Relaxed structures: InCu3O2

Films of InCu3O2 with (0001) faces were cut to different thicknesses. Each has the bulk's composition, and bare surfaces. Indices refer to the conventional cell of the ordered crystal (R-3m). The in-plane lattice was held at the bulk's, and all atoms relaxed.

InCu3O2 (R-3m), relaxed in PBEsol (GPAW):
{"group": "R-3m", "cell": {"a": 5.704, "c": 9.813}, "sites": [["Cu", "9e", 0, 0.5, 0], ["In", "3a", 0, 0, 0], ["O", "6c", 0, 0, 0.2472]]}

The (0001) surface of InCu3O2 (R-3m), 6.5 Å film, relaxed in PBEsol (GPAW):
12
Lattice="5.7053 0 0 -2.8526 4.9409 0 0 0 17.8315" pbc="T T F"
O 0 0 6.83
In 2.853 1.647 7.007
Cu 0 1.604 7.722
Cu -1.463 4.139 7.722
Cu 1.463 4.139 7.722
O 0 3.294 8.484
O 2.853 1.647 9.348
Cu 1.389 0.802 10.11
Cu 4.316 0.802 10.11
Cu 2.853 3.336 10.11
In 0 3.294 10.825
O 0 0 11.002

The (0001) surface of InCu3O2 (R-3m), 9.7 Å film, relaxed in PBEsol (GPAW):
18
Lattice="5.7053 0 0 -2.8526 4.9409 0 0 0 21.0762" pbc="T T F"
O 0 0 6.508
Cu 0 1.615 7.366
In 2.853 1.647 7.35
Cu -1.454 4.133 7.366
Cu 1.454 4.133 7.366
O 0 3.294 8.145
O 2.853 1.647 9.67
Cu 1.426 0.823 10.538
Cu 4.279 0.823 10.538
In 0 3.294 10.538
Cu 2.853 3.294 10.538
O 0 0 11.406
O 0 3.294 12.931
In 0 0 13.726
Cu 2.853 0.032 13.71
Cu 1.454 2.454 13.71
Cu 4.251 2.454 13.71
O 2.853 1.647 14.569

The (0001) surface of InCu3O2 (R-3m), 13.0 Å film, relaxed in PBEsol (GPAW):
24
Lattice="5.7053 0 0 -2.8526 4.9409 0 0 0 24.3208" pbc="T T F"
O 0 0 6.769
In 2.853 1.647 6.92
Cu 0 1.608 7.649
Cu -1.46 4.137 7.649
Cu 1.46 4.137 7.649
O 0 3.294 8.391
O 2.853 1.647 9.272
Cu 1.401 0.809 10.062
Cu 4.304 0.809 10.062
Cu 2.853 3.323 10.062
In 0 3.294 10.872
O 0 0 10.973
O 0 3.294 13.348
In 0 0 13.449
Cu -1.401 2.485 14.259
Cu 1.401 2.485 14.259
Cu 0 4.912 14.259
O 2.853 1.647 15.048
O 0 0 15.93
Cu 0 1.686 16.672
Cu -1.392 4.098 16.672
Cu 1.392 4.098 16.672
In 2.853 1.647 17.401
O 0 3.294 17.552
